Relaxed structures: La2YAl3O9

In La2YAl3O9, every Al atom was replaced by Sc or Ti. Each began in the structure of La2YAl3O9, and the atoms and the lattice relaxed within its symmetry.

La2YSc3O9 (P-3m1), held on the lattice of La2YAl3O9, relaxed in PBE (VASP):
{"group": "P-3m1", "cell": {"a": 5.347, "c": 6.541}, "sites": [["La", "2d", "1/3", "2/3", 0.3245], ["O", "3e", 0, 0.5, 0], ["O", "6i", 0.1631, 0.3261, 0.6739], ["Sc", "1b", 0, 0, 0.5], ["Sc", "2d", "1/3", "2/3", 0.8316], ["Y", "1a", 0, 0, 0]]}
